Relaxed structures: Cr2S3

In Cr2S3, one S atom in 18 was replaced by P, As or Br. All runs used one cell of 30 atoms, in which the atoms and the lattice relaxed.

Cr2S3 (R-3), spin-polarized, relaxed in r2SCAN (VASP):
{"group": "R-3", "cell": {"a": 5.954, "c": 16.789}, "sites": [["Cr", "3a", 0, 0, 0], ["Cr", "3b", 0, 0, 0.5], ["Cr", "6c", 0, 0, 0.3268], ["S", "18f", 0.0056, 0.6806, 0.5866]]}

P substituting for S in Cr2S3 (R-3), 1 in 18, spin-polarized, relaxed in r2SCAN (VASP):
30
Lattice="-2.972 5.1536 -0.0049 5.9651 0.0122 0.0039 -0.0103 0.0091 -16.6708" pbc="T T T"
Cr 2.968 1.731 -16.565
S 0.919 1.767 -15.338
S -1.935 3.469 -15.339
S 0.975 5.091 -15.338
Cr -0.013 3.444 -13.884
S -1.004 1.793 -12.436
S 1.906 3.423 -12.429
S -0.957 5.124 -12.439
Cr 5.936 0.02 -11.194
Cr 2.965 1.717 -11.091
Cr -0.015 3.451 -10.986
S 0.975 1.654 -9.764
S 3.91 3.492 -9.759
S 3.997 0.043 -9.716
Cr -2.918 5.152 -8.285
P -0.964 5.16 -6.976
S -0.906 1.688 -6.903
S 2.009 3.514 -6.897
Cr 3.057 1.756 -5.673
Cr -0.036 3.503 -5.606
Cr 2.966 5.137 -5.439
S 1.099 1.727 -4.301
S 3.924 0.032 -4.211
S 4 3.415 -4.188
Cr 2.976 1.719 -2.809
S 2.04 3.394 -1.351
S 1.987 0.078 -1.345
S 4.902 1.696 -1.349
Cr -0.005 3.435 -0.122
Cr 2.981 5.16 -0.009

P substituting for S in Cr2S3 (R-3), 1 in 18, spin-polarized, relaxed in PBEsol (VASP):
30
Lattice="-2.8776 4.9903 -0.0082 5.7652 0.0058 0.0071 -0.0192 0.0145 -16.1091" pbc="T T T"
Cr 2.857 1.677 -16.075
S 0.916 1.685 -14.773
S 3.82 3.345 -14.761
S 0.926 4.994 -14.758
Cr -0.032 3.334 -13.409
S 4.764 1.678 -12.065
S -1.014 5 -12.071
S 1.862 3.332 -12.029
Cr 5.704 0.027 -10.737
Cr 2.86 1.634 -10.7
Cr -0.067 3.35 -10.675
S 0.916 1.67 -9.387
S 3.787 3.341 -9.366
S 3.755 0.013 -9.278
Cr 0.023 0.008 -8.01
P 2.017 0.047 -6.872
S -0.866 1.666 -6.684
S 1.933 3.325 -6.682
Cr 3.008 1.611 -5.421
Cr -0.071 3.522 -5.431
Cr -2.798 4.916 -5.358
S 1.032 1.697 -4.171
S -1.879 3.338 -4.002
S 1.019 4.972 -4.016
Cr 2.868 1.667 -2.725
S 1.904 0.015 -1.361
S 4.789 1.664 -1.355
S 1.914 3.31 -1.359
Cr -0.012 3.333 -0.053
Cr 2.863 4.986 -0.008

As substituting for S in Cr2S3 (R-3), 1 in 18, spin-polarized, relaxed in r2SCAN (VASP):
30
Lattice="-2.9825 5.1647 -0.0149 5.9842 0.011 0.0277 -0.0756 0.0031 -16.7056" pbc="T T T"
Cr 2.913 1.73 -16.578
S 0.852 1.766 -15.365
S -2.007 3.472 -15.376
S 0.91 5.094 -15.363
Cr -0.088 3.445 -13.921
S -1.087 1.792 -12.474
S 1.829 3.426 -12.452
S -1.042 5.129 -12.48
Cr 5.872 0.015 -11.213
Cr 2.888 1.71 -11.118
Cr -0.103 3.455 -11.024
S 0.887 1.656 -9.81
S 3.831 3.488 -9.791
S 3.912 0.036 -9.719
Cr -3.009 5.155 -8.355
As 2.068 0.01 -7.068
S -0.889 1.687 -6.899
S 2.032 3.521 -6.877
Cr 3.103 1.788 -5.638
Cr -0.002 3.474 -5.576
Cr 2.975 5.151 -5.414
S 1.129 1.716 -4.288
S 3.941 0.035 -4.189
S -1.954 3.417 -4.187
Cr 3.001 1.722 -2.788
S 2.002 0.081 -1.323
S 4.921 1.699 -1.318
S 2.054 3.4 -1.331
Cr -0.003 3.443 -0.116
Cr 2.992 5.17 0.011

As substituting for S in Cr2S3 (R-3), 1 in 18, spin-polarized, relaxed in PBEsol (VASP):
30
Lattice="-2.8928 5.0115 -0.0119 5.7908 0.003 0.0221 -0.0601 0.0026 -16.126" pbc="T T T"
Cr 2.844 1.676 -16.073
S 0.883 1.679 -14.792
S -1.983 3.341 -14.787
S 0.894 5 -14.763
Cr -0.071 3.33 -13.427
S 4.738 1.677 -12.068
S -1.073 5.006 -12.105
S 1.817 3.321 -12.02
Cr 5.681 0.027 -10.755
Cr 2.821 1.587 -10.716
Cr -0.129 3.367 -10.699
S 0.866 1.667 -9.42
S 3.729 3.335 -9.403
S 0.818 4.998 -9.286
Cr 2.854 4.998 -8.052
As 2.078 0.051 -6.932
S -0.886 1.662 -6.722
S 1.943 3.362 -6.647
Cr 3.068 1.722 -5.383
Cr -0.09 3.413 -5.396
Cr -2.831 4.979 -5.335
S 1.069 1.681 -4.141
S -1.887 3.391 -3.961
S 0.989 4.999 -4.034
Cr 2.9 1.664 -2.705
S 1.929 0.023 -1.33
S 4.825 1.663 -1.335
S 1.933 3.318 -1.345
Cr 0.002 3.348 -0.05
Cr 2.873 4.995 0.007

Br substituting for S in Cr2S3 (R-3), 1 in 18, spin-polarized, relaxed in r2SCAN (VASP):
30
Lattice="-3.0105 5.1644 -0.047 6.0074 -0.0079 0.0865 -0.2373 0.0118 -17.0564" pbc="T T T"
Cr -0.227 0.016 -17.04
Cr 2.774 1.735 -16.884
S 0.697 1.78 -15.694
S -2.176 3.491 -15.739
S 0.745 5.104 -15.699
Cr -0.266 3.46 -14.237
S 1.638 3.439 -12.774
S -1.245 5.134 -12.82
S 4.73 1.802 -12.726
Cr 5.703 0.015 -11.468
Cr 2.69 1.731 -11.431
Cr -0.311 3.471 -11.351
S 3.746 0.053 -10.07
S 0.682 1.675 -10.099
S 3.632 3.491 -10.058
Cr 5.689 0.008 -8.58
Br -0.95 5.096 -7.144
S -0.89 1.669 -6.948
S 2.075 3.503 -6.908
Cr 3.097 1.76 -5.626
Cr 0.133 3.356 -5.535
Cr -3.006 5.165 -5.535
S -1.961 3.378 -4.288
S 4.004 0.039 -4.2
S 1.138 1.686 -4.221
Cr 3.052 1.717 -2.707
S 2.041 0.069 -1.297
S 4.96 1.688 -1.259
S 2.084 3.395 -1.302
Cr 0.01 3.441 -0.096

Br substituting for S in Cr2S3 (R-3), 1 in 18, spin-polarized, relaxed in PBEsol (VASP):
30
Lattice="-2.9216 5.0177 -0.0355 5.8284 -0.0086 0.0615 -0.1678 0.0155 -16.4531" pbc="T T T"
Cr -0.143 0.017 -16.44
Cr 2.766 1.685 -16.364
S 0.804 1.697 -15.087
S -2.079 3.367 -15.126
S 0.806 5.012 -15.098
Cr -0.173 3.36 -13.74
S 1.734 3.367 -12.363
S -1.155 5.024 -12.402
S 4.674 1.706 -12.317
Cr 5.647 0.021 -11.012
Cr 2.693 1.691 -11.019
Cr -0.199 3.379 -10.999
S 3.706 0.028 -9.66
S 0.754 1.692 -9.665
S 3.658 3.374 -9.655
Cr 5.58 0.019 -8.298
Br -0.956 4.968 -6.943
S -0.98 1.651 -6.781
S 1.968 3.393 -6.75
Cr 2.897 1.766 -5.39
Cr 0.13 3.146 -5.351
Cr -0.057 0.061 -5.335
S 3.837 0.017 -4.084
S -1.914 3.331 -4.119
S 1.019 1.593 -3.981
Cr 2.959 1.658 -2.638
S -0.96 1.663 -1.351
S 1.99 0.005 -1.302
S 1.987 3.326 -1.32
Cr 0.024 3.332 -0.034
